Relaxed structures: Ni4SiGe3

In Ni4SiGe3, every Ni atom was replaced by Ti, Co, Pd or Pt. Each began in the structure of Ni4SiGe3, and the atoms and the lattice relaxed within its symmetry.

Pd4SiGe3 (Pm), held on the lattice of Ni4SiGe3, relaxed in PBEsol (VASP):
{"group": "Pm", "cell": {"a": 5.278, "b": 3.407, "c": 5.694, "beta": 90.03}, "sites": [["Ge", "1a", 0.6706, 0, 0.086], ["Ge", "1b", 0.3319, 0.5, 0.9142], ["Ge", "1b", 0.8317, 0.5, 0.5828], ["Pd", "1a", 0.0166, 0, 0.8167], ["Pd", "1a", 0.512, 0, 0.6767], ["Pd", "1b", 0.4776, 0.5, 0.3213], ["Pd", "1b", 0.9894, 0.5, 0.1857], ["Si", "1a", 0.1701, 0, 0.4166]]}
